Tetragonal FePd2Ga from first principles

FePd2Ga was derived from FeNi2Ga (P4/mmm) by replacing Ni by Pd.

Method
Structure relaxed by PBEsol in the program VASP. Also run on that structure: the hybrid HSE06 (our DFT code).

Computing times, on virtual CPUs of a shared AMD EPYC server
Method | k-points | One run
PBEsol (VASP) | 10×10×10 | not given
MS-PBEl (VASP) | 10×10×10 | not given
r2SCAN (our DFT code) | 10×10×10 | 58 s on 1 CPU
HSE06 (our DFT code) | 8×8×8 | 27 s on 8 CPUs
PBEsol+DMFT (w2dynamics) | 16×16×16 | not given
One run is the wall time to compute the 4-atom cell from scratch, at fixed geometry with those k-points, plus any analysis of its bands, orbitals and charges, which differs between methods. DMFT's k-points and times are for primitive cells, which can have fewer atoms, and one run covers its bands and all the iterations of its loop.

In a related crystal, the magnetocrystalline anisotropy (positive for an easy axis) still moved with levels on about a quarter more k-points along each axis than its usual fine mesh. The anisotropy is the energy with the spins across an axis, as a mean over such directions, less that with them along it. Here that axis is the crystal's main axis of symmetry. It is the spin-orbit part alone, with no dipolar or shape energy, for a perfectly ordered crystal at 0 K, from the magnetic force theorem on a finer k-mesh than the one listed (in the first method, 17×17×18). In tests on 17 metals, PBEsol gave the measured sign for 16, but came within a factor of two for only 10. HSE06 tends to make a metal's bands too wide and its moments too large, so a GGA is often nearer to measurement. Bulk FePd2Ga was computed with parallel spins. At its relaxed geometry under PBEsol, the lower of two antiparallel starts ends within 15 meV per magnetic atom, so the true order is left open.

Properties
Property | PBEsol | HSE06
Formation energy (eV/atom) | −0.290 | n/a
Spin moment per atom (μB) | 0.77 | 0.88
Volume per atom (Å³) | 13.76 | n/a
Magnetocrystalline anisotropy (positive for an easy axis), in meV/atom | 0.158 | n/a

It has no band gap in PBEsol, and the states at the Fermi level are mainly Fe d. It has none in HSE06 either. r2SCAN in our DFT code disagrees on the magnetocrystalline anisotropy (positive for an easy axis), giving −0.160 meV/atom. The machine-learned potential PET-OMat-S has no result, as it relaxes the crystal to another structure. Dynamical mean-field theory (PBEsol+DMFT in w2dynamics; U = 6.6 eV and J = 0.82 eV on Fe d; U = 5.1 eV and J = 0.7 eV on Pd d) describes the paramagnet at 600 K. Such results depend on U and J. The paramagnet is a bad metal, in which d electrons of Fe scatter too strongly to form quasiparticles, so it has no mass enhancement. It has unscreened d moments of up to 2.7 μB.

Stability
At 0 K, PBEsol finds no imaginary vibration at the zone centre.

Structure
The crystal is tetragonal (P4/mmm). Its primitive cell in extended XYZ format, in Å:
4
Lattice="3.8733 0 0 0 3.8733 0 0 0 3.6677" pbc="T T T"
Fe 0 0 0
Pd 0 1.937 1.834
Pd 1.937 0 1.834
Ga 1.937 1.937 0